Relaxed structures: Mg3MnNi2

In Mg3MnNi2, one Mn atom in 4 was replaced by Cr or Zn. All runs used one cell of 24 atoms, in which the atoms and the lattice relaxed.

Mg3MnNi2 (Fd-3m), spin-polarized, relaxed in PBEsol (VASP):
{"group": "Fd-3m", "origin": 2, "cell": {"a": 11.327}, "sites": [["Mg", "48f", 0.0741, 0.375, 0.875], ["Mn", "16c", 0, 0, 0], ["Ni", "32e", 0.0458, 0.0458, 0.2042]]}

Cr substituting for Mn in Mg3MnNi2 (Fd-3m), 1 in 4, spin-polarized, relaxed in PBEsol (VASP):
{"group": "R-3m", "cell": {"a": 8.011, "c": 19.621}, "sites": [["Cr", "3b", 0, 0, 0.5], ["Mg", "18h", 0.0679, 0.5339, 0.6079], ["Mg", "18h", 0.069, 0.5345, 0.8579], ["Mn", "9e", 0, 0.5, 0], ["Ni", "6c", 0, 0, 0.2958], ["Ni", "18h", 0.1048, 0.2097, 0.598]]}

Zn substituting for Mn in Mg3MnNi2 (Fd-3m), 1 in 4, spin-polarized, relaxed in PBEsol (VASP):
{"group": "R-3m", "cell": {"a": 8.031, "c": 19.643}, "sites": [["Mg", "18h", 0.0682, 0.5341, 0.6081], ["Mg", "18h", 0.0689, 0.5345, 0.858], ["Mn", "9e", 0, 0.5, 0], ["Ni", "6c", 0, 0, 0.2946], ["Ni", "18h", 0.1066, 0.2132, 0.5996], ["Zn", "3b", 0, 0, 0.5]]}
